Crystal record: Ca3Fe4Ga4 (I-43m)

The starting structure is that of Ca3Ni4Ga4 (I-43m), with Ni replaced by Fe.

Method
VASP relaxed the atoms and the lattice in PBE, with PBE PAW potentials (Ca_pv, Fe_pv, Ga_d), a 520 eV cutoff, Gaussian smearing of 0.1 eV and 5×5×5 k-points along the computed cell's own vectors. The spins are collinear and spin–orbit coupling is left out, so no moment has an orbital part. An atom's moment is the part within a sphere round it, so the atoms' moments needn't add up to the cell's. In a test, such moments on V to Ni lay typically 0.2 to 0.4 μB from measured ordered moments. In a test, a search of spin orders like the one below ended with antiparallel spins for three in four known antiferromagnets, and with parallel ones for seven in eight ferromagnets.

Computing times, on virtual CPUs of a shared Intel Xeon server
Method | k-points | Work | Runs | Total CPU time
PBE (VASP) | 5×5×5 | 1 cell of 11 atoms, relaxed | 5 | 3 h
A total includes any relaxation, mostly from another method's geometry, and further runs for band edges, spin states, other properties or references, whose cells and meshes can differ.

The PBE formation energy is against the pure elements, each relaxed by the same method, and has no fitted corrections. In a test on known compounds, such values lay typically 0.05 eV per atom from measured enthalpies, and over 0.18 in one case of ten. It doesn't show whether the crystal is stable against other compounds.

Structure
The crystal is cubic (I-43m). Its 11-atom cell in fractional coordinates:
a, b, c = 6.507, 6.507, 6.507 Å; α, β, γ = 109.47°, 109.47°, 109.47°
Ca 0.5 0.5 0
Ca 0 0.5 0.5
Ca 0.5 0 0.5
Fe 0.2226 0 0
Fe 0 0 0.2226
Fe 0 0.2226 0
Fe 0.7774 0.7774 0.7774
Ga 0 0.5962 0
Ga 0 0 0.5962
Ga 0.4038 0.4038 0.4038
Ga 0.5962 0 0

Spin moments in μB, in the same order of atoms:
PBE: −0.05 −0.05 −0.05 1.80 1.80 1.80 1.80 −0.10 −0.10 −0.10 −0.10

Results
Property | Method and value
Net spin moment of the 11-atom cell | PBE gives 6.50 μB
Formation energy | PBE gives −0.238 eV/atom
Volume | PBE gives 19.28 Å³ per atom

In PBE the state given has parallel spins, and no gap or one of under 0.1 eV. Its spins started with sizes of 3 μB on Fe. The crystal was first relaxed from a start with parallel spins, and two other patterns of signs were then tried at that geometry. The first state is the one given. The nearest other had antiparallel spins that cancel, and lay 17 meV per atom of Fe above it. An order that wasn't tried may lie lower. The relaxation kept the symmetry of the atoms and their starting spins. Any distortions of under 0.02 Å were then averaged out.